Relaxed structures: TiSn2S6

One point defect at a time was put into TiSn2S6: Ti vacancy; S-on-Sn antisite. The perfect cell has 36 atoms. Its lattice was held, and the atoms relaxed.

A neutral Ti vacancy in TiSn2S6 (P-3m1), 36-atom cell, spin-polarized, relaxed in PBE+D3(BJ) (VASP):
35
Lattice="3.5778 -6.197 0 3.5778 6.197 0 0 0 17.157" pbc="T T T"
Ti 5.27 -3.085 0.065
S 1.326 -1.082 0.817
S 3.579 2.02 1.345
S 3.615 -4.079 1.36
S 4.991 -1.072 1.379
S 3.535 -2.095 4.049
S 1.761 0.983 4.056
S 5.337 0.999 4.061
S 3.55 4.103 4.055
Sn 5.34 -3.133 5.552
Sn 3.551 -0.032 5.574
Sn 7.127 -0.036 5.572
Sn 5.331 3.063 5.574
S 3.56 -4.161 7.077
S 1.764 -1.067 7.086
S 5.339 -1.074 7.078
S 3.544 2.035 7.081
S 3.641 -2.055 10.064
S 1.858 1.032 10.068
S 5.421 1.029 10.068
S 3.638 4.133 10.059
Sn 1.856 -3.089 11.568
Sn 0.064 0.003 11.574
Sn 3.641 0.002 11.594
Sn 1.849 3.101 11.571
S 3.638 -4.126 13.084
S 1.846 -1.027 13.089
S 5.442 -1.039 13.091
S 3.645 2.085 13.095
S 3.591 -2.106 15.805
S 5.283 1.007 15.79
S 1.978 1.319 15.755
S 3.822 4.496 16.329
Ti 3.578 0.091 17.077
Ti 5.493 2.854 17.151

A neutral S-on-Sn antisite in TiSn2S6 (P-3m1), 36-atom cell, relaxed in PBE+D3(BJ) (VASP) (doubtful: the cells may differ in a second way, such as a distortion that only some of them made, so their differences needn't come from the stated change):
36
Lattice="3.5778 -6.197 0 3.5778 6.197 0 0 0 17.157" pbc="T T T"
Ti 1.937 -3.004 0.006
Ti 6.974 -0.095 0.046
Ti 3.505 0.095 0.034
Ti 1.827 3.002 0.034
S 3.553 -4.125 1.354
S 1.774 -1.044 1.354
S 5.345 -1.036 1.385
S 3.508 2.035 1.42
S 3.575 -2.058 4.14
S 1.691 0.986 4.178
S 5.441 0.997 4.166
S 3.576 4.228 4.166
Sn 1.785 -3.092 5.627
Sn 5.367 -3.082 5.637
S 0.01 0.015 5.632
Sn 3.584 0.006 5.637
S 3.576 -4.225 7.092
S 1.699 -0.974 7.092
S 5.432 -0.986 7.109
S 3.576 2.074 7.127
S 3.567 -2.063 10
S 1.78 1.037 10.012
S 5.359 1.036 10.012
S 3.569 4.136 10.012
Sn 5.359 -3.095 11.518
Sn 3.569 0.005 11.518
Sn 7.147 0.004 11.522
Sn 5.357 3.102 11.519
S 3.57 -4.125 13.028
S 1.782 -1.029 13.028
S 5.355 -1.03 13.027
S 3.57 2.07 13.03
S 3.57 -2.061 15.831
S 1.819 1.06 15.825
S 5.347 1.024 15.855
S 3.552 4.132 15.855
